Relaxed structures: Pb3Cd2S5

Biaxial strain was applied to Pb3Cd2S5 in the (100) plane. Positive strain is tensile. Indices refer to the conventional cell of the ordered crystal (I4/mmm). On the cubic axes of the simpler crystal in which Cd and Pb aren't told apart, (100) is of the type {110}. The atoms and the rest of the lattice relaxed, so that the only stress is the imposed one.

Pb3Cd2S5 (I4/mmm), -1.5% biaxial strain in the (100) plane, relaxed in HSE06:
{"group": "Immm", "cell": {"a": 4.078, "b": 4.195, "c": 27.903}, "sites": [["Cd", "4i", 0, 0, 0.2028], ["Pb", "2a", 0, 0, 0], ["Pb", "4i", 0, 0, 0.3938], ["S", "2c", 0, 0, 0.5], ["S", "4i", 0, 0, 0.1085], ["S", "4i", 0, 0, 0.2939]]}

Pb3Cd2S5 (I4/mmm), -1.5% biaxial strain in the (100) plane, relaxed in PBEsol:
{"group": "Immm", "cell": {"a": 4.03, "b": 4.147, "c": 27.614}, "sites": [["Cd", "4j", 0, 0.5, 0.2975], ["Pb", "2b", 0, 0.5, 0.5], ["Pb", "4j", 0, 0.5, 0.1056], ["S", "2d", 0, 0.5, 0], ["S", "4j", 0, 0.5, 0.2061], ["S", "4j", 0, 0.5, 0.392]]}

Pb3Cd2S5 (I4/mmm), -1.5% biaxial strain in the (100) plane, relaxed in r2SCAN:
{"group": "Immm", "cell": {"a": 4.078, "b": 4.195, "c": 27.94}, "sites": [["Cd", "4j", 0, 0.5, 0.2972], ["Pb", "2b", 0, 0.5, 0.5], ["Pb", "4j", 0, 0.5, 0.1061], ["S", "2d", 0, 0.5, 0], ["S", "4j", 0, 0.5, 0.206], ["S", "4j", 0, 0.5, 0.3915]]}

Pb3Cd2S5 (I4/mmm), -1.5% biaxial strain in the (100) plane, relaxed in r2SCAN+rVV10:
{"group": "Immm", "cell": {"a": 4.053, "b": 4.171, "c": 27.807}, "sites": [["Cd", "4j", 0, 0.5, 0.2973], ["Pb", "2b", 0, 0.5, 0.5], ["Pb", "4j", 0, 0.5, 0.1058], ["S", "2d", 0, 0.5, 0], ["S", "4j", 0, 0.5, 0.2059], ["S", "4j", 0, 0.5, 0.3918]]}

Pb3Cd2S5 (I4/mmm), -0.75% biaxial strain in the (100) plane, relaxed in HSE06:
{"group": "Immm", "cell": {"a": 4.109, "b": 4.167, "c": 28.116}, "sites": [["Cd", "4j", 0, 0.5, 0.297], ["Pb", "2b", 0, 0.5, 0.5], ["Pb", "4j", 0, 0.5, 0.1064], ["S", "2d", 0, 0.5, 0], ["S", "4j", 0, 0.5, 0.2061], ["S", "4j", 0, 0.5, 0.3912]]}

Pb3Cd2S5 (I4/mmm), -0.75% biaxial strain in the (100) plane, relaxed in PBEsol:
{"group": "Immm", "cell": {"a": 4.061, "b": 4.119, "c": 27.824}, "sites": [["Cd", "4j", 0, 0.5, 0.2974], ["Pb", "2b", 0, 0.5, 0.5], ["Pb", "4j", 0, 0.5, 0.1057], ["S", "2d", 0, 0.5, 0], ["S", "4j", 0, 0.5, 0.2061], ["S", "4j", 0, 0.5, 0.3917]]}

Pb3Cd2S5 (I4/mmm), -0.75% biaxial strain in the (100) plane, relaxed in r2SCAN:
{"group": "Immm", "cell": {"a": 4.109, "b": 4.166, "c": 28.153}, "sites": [["Cd", "4i", 0, 0, 0.203], ["Pb", "2a", 0, 0, 0], ["Pb", "4i", 0, 0, 0.3938], ["S", "2c", 0, 0, 0.5], ["S", "4i", 0, 0, 0.1088], ["S", "4i", 0, 0, 0.294]]}

Pb3Cd2S5 (I4/mmm), -0.75% biaxial strain in the (100) plane, relaxed in r2SCAN+rVV10:
{"group": "Immm", "cell": {"a": 4.084, "b": 4.142, "c": 28.019}, "sites": [["Cd", "4i", 0, 0, 0.2028], ["Pb", "2a", 0, 0, 0], ["Pb", "4i", 0, 0, 0.3941], ["S", "2c", 0, 0, 0.5], ["S", "4i", 0, 0, 0.1084], ["S", "4i", 0, 0, 0.2941]]}

Pb3Cd2S5 (I4/mmm), +0.75% biaxial strain in the (100) plane, relaxed in HSE06:
{"group": "Immm", "cell": {"a": 4.115, "b": 4.171, "c": 28.541}, "sites": [["Cd", "4i", 0, 0, 0.2034], ["Pb", "2a", 0, 0, 0], ["Pb", "4i", 0, 0, 0.3931], ["S", "2c", 0, 0, 0.5], ["S", "4i", 0, 0, 0.1095], ["S", "4i", 0, 0, 0.2939]]}

Pb3Cd2S5 (I4/mmm), +0.75% biaxial strain in the (100) plane, relaxed in PBEsol:
{"group": "Immm", "cell": {"a": 4.065, "b": 4.122, "c": 28.245}, "sites": [["Cd", "4i", 0, 0, 0.203], ["Pb", "2a", 0, 0, 0], ["Pb", "4i", 0, 0, 0.394], ["S", "2c", 0, 0, 0.5], ["S", "4i", 0, 0, 0.1088], ["S", "4i", 0, 0, 0.2939]]}

Pb3Cd2S5 (I4/mmm), +0.75% biaxial strain in the (100) plane, relaxed in r2SCAN:
{"group": "Immm", "cell": {"a": 4.113, "b": 4.171, "c": 28.578}, "sites": [["Cd", "4j", 0, 0.5, 0.2967], ["Pb", "2b", 0, 0.5, 0.5], ["Pb", "4j", 0, 0.5, 0.1067], ["S", "2d", 0, 0.5, 0], ["S", "4j", 0, 0.5, 0.206], ["S", "4j", 0, 0.5, 0.3905]]}

Pb3Cd2S5 (I4/mmm), +0.75% biaxial strain in the (100) plane, relaxed in r2SCAN+rVV10:
{"group": "Immm", "cell": {"a": 4.088, "b": 4.146, "c": 28.442}, "sites": [["Cd", "4j", 0, 0.5, 0.2968], ["Pb", "2b", 0, 0.5, 0.5], ["Pb", "4j", 0, 0.5, 0.1062], ["S", "2d", 0, 0.5, 0], ["S", "4j", 0, 0.5, 0.2059], ["S", "4j", 0, 0.5, 0.391]]}

Pb3Cd2S5 (I4/mmm), +1.5% biaxial strain in the (100) plane, relaxed in HSE06:
{"group": "Immm", "cell": {"a": 4.091, "b": 4.202, "c": 28.753}, "sites": [["Cd", "4i", 0, 0, 0.2035], ["Pb", "2a", 0, 0, 0], ["Pb", "4i", 0, 0, 0.3928], ["S", "2c", 0, 0, 0.5], ["S", "4i", 0, 0, 0.11], ["S", "4i", 0, 0, 0.2938]]}

Pb3Cd2S5 (I4/mmm), +1.5% biaxial strain in the (100) plane, relaxed in PBEsol:
{"group": "Immm", "cell": {"a": 4.04, "b": 4.153, "c": 28.455}, "sites": [["Cd", "4i", 0, 0, 0.2031], ["Pb", "2a", 0, 0, 0], ["Pb", "4i", 0, 0, 0.3938], ["S", "2c", 0, 0, 0.5], ["S", "4i", 0, 0, 0.1092], ["S", "4i", 0, 0, 0.2939]]}

Pb3Cd2S5 (I4/mmm), +1.5% biaxial strain in the (100) plane, relaxed in r2SCAN:
{"group": "Immm", "cell": {"a": 4.089, "b": 4.202, "c": 28.791}, "sites": [["Cd", "4j", 0, 0.5, 0.2965], ["Pb", "2b", 0, 0.5, 0.5], ["Pb", "4j", 0, 0.5, 0.107], ["S", "2d", 0, 0.5, 0], ["S", "4j", 0, 0.5, 0.2061], ["S", "4j", 0, 0.5, 0.3901]]}

Pb3Cd2S5 (I4/mmm), +1.5% biaxial strain in the (100) plane, relaxed in r2SCAN+rVV10:
{"group": "Immm", "cell": {"a": 4.063, "b": 4.177, "c": 28.654}, "sites": [["Cd", "4i", 0, 0, 0.2033], ["Pb", "2a", 0, 0, 0], ["Pb", "4i", 0, 0, 0.3935], ["S", "2c", 0, 0, 0.5], ["S", "4i", 0, 0, 0.1094], ["S", "4i", 0, 0, 0.2941]]}

Pb3Cd2S5 (I4/mmm), +1.5% biaxial strain in the (100) plane, other dimensions held, relaxed in HSE06:
{"group": "Immm", "cell": {"a": 4.14, "b": 4.202, "c": 28.753}, "sites": [["Cd", "4i", 0, 0, 0.2036], ["Pb", "2a", 0, 0, 0], ["Pb", "4i", 0, 0, 0.3925], ["S", "2c", 0, 0, 0.5], ["S", "4i", 0, 0, 0.1102], ["S", "4i", 0, 0, 0.2937]]}

Pb3Cd2S5 (I4/mmm), +1.5% biaxial strain in the (100) plane, other dimensions held, relaxed in PBEsol:
{"group": "Immm", "cell": {"a": 4.091, "b": 4.153, "c": 28.455}, "sites": [["Cd", "4j", 0, 0.5, 0.2968], ["Pb", "2b", 0, 0.5, 0.5], ["Pb", "4j", 0, 0.5, 0.1065], ["S", "2d", 0, 0.5, 0], ["S", "4j", 0, 0.5, 0.2062], ["S", "4j", 0, 0.5, 0.3907]]}

Pb3Cd2S5 (I4/mmm), +1.5% biaxial strain in the (100) plane, other dimensions held, relaxed in r2SCAN:
{"group": "Immm", "cell": {"a": 4.14, "b": 4.202, "c": 28.791}, "sites": [["Cd", "4j", 0, 0.5, 0.2964], ["Pb", "2b", 0, 0.5, 0.5], ["Pb", "4j", 0, 0.5, 0.1072], ["S", "2d", 0, 0.5, 0], ["S", "4j", 0, 0.5, 0.2062], ["S", "4j", 0, 0.5, 0.3899]]}

Pb3Cd2S5 (I4/mmm), +1.5% biaxial strain in the (100) plane, other dimensions held, relaxed in r2SCAN+rVV10:
{"group": "Immm", "cell": {"a": 4.115, "b": 4.177, "c": 28.654}, "sites": [["Cd", "4j", 0, 0.5, 0.2966], ["Pb", "2b", 0, 0.5, 0.5], ["Pb", "4j", 0, 0.5, 0.1067], ["S", "2d", 0, 0.5, 0], ["S", "4j", 0, 0.5, 0.206], ["S", "4j", 0, 0.5, 0.3904]]}
